Relaxed structures: Ba5Si3

In Ba5Si3, one Ba atom in 20 (13-fold site) was replaced by Sr or La. All runs used one cell of 32 atoms, in which the atoms and the lattice relaxed.

Ba5Si3 (P4/ncc), relaxed in PBE (VASP):
{"group": "P4/ncc", "origin": 2, "cell": {"a": 8.512, "c": 16.687}, "sites": [["Ba", "4c", 0.25, 0.25, 0.2807], ["Ba", "16g", 0.0525, 0.5818, 0.3911], ["Si", "4c", 0.25, 0.25, 0.489], ["Si", "8f", 0.1483, 0.6483, 0.75]]}

Sr substituting for Ba (13-fold site) in Ba5Si3 (P4/ncc), 1 in 20, relaxed in PBE (VASP):
{"group": "P4", "cell": {"a": 8.476, "c": 16.707}, "sites": [["Ba", "1a", 0, 0, 0.2808], ["Ba", "1a", 0, 0, 0.7785], ["Ba", "1b", 0.5, 0.5, 0.2182], ["Ba", "4d", 0.1679, 0.6977, 0.1084], ["Ba", "4d", 0.172, 0.3046, 0.6094], ["Ba", "4d", 0.1977, 0.3317, 0.8905], ["Ba", "4d", 0.1978, 0.6686, 0.3915], ["Si", "1a", 0, 0, 0.4882], ["Si", "1a", 0, 0, 0.988], ["Si", "1b", 0.5, 0.5, 0.0108], ["Si", "1b", 0.5, 0.5, 0.5149], ["Si", "4d", 0.1021, 0.3984, 0.25], ["Si", "4d", 0.1052, 0.6, 0.7494], ["Sr", "1b", 0.5, 0.5, 0.7242]]}

La substituting for Ba (13-fold site) in Ba5Si3 (P4/ncc), 1 in 20, relaxed in PBE (VASP):
{"group": "P4", "cell": {"a": 8.444, "c": 16.705}, "sites": [["Ba", "1a", 0, 0, 0.28], ["Ba", "1a", 0, 0, 0.7813], ["Ba", "1b", 0.5, 0.5, 0.218], ["Ba", "4d", 0.1652, 0.3037, 0.6087], ["Ba", "4d", 0.1672, 0.697, 0.1083], ["Ba", "4d", 0.1973, 0.6688, 0.3926], ["Ba", "4d", 0.2006, 0.3333, 0.8906], ["La", "1b", 0.5, 0.5, 0.7127], ["Si", "1a", 0, 0, 0.4865], ["Si", "1a", 0, 0, 0.9862], ["Si", "1b", 0.5, 0.5, 0.0122], ["Si", "1b", 0.5, 0.5, 0.5257], ["Si", "4d", 0.1023, 0.3981, 0.2512], ["Si", "4d", 0.1145, 0.5941, 0.7479]]}
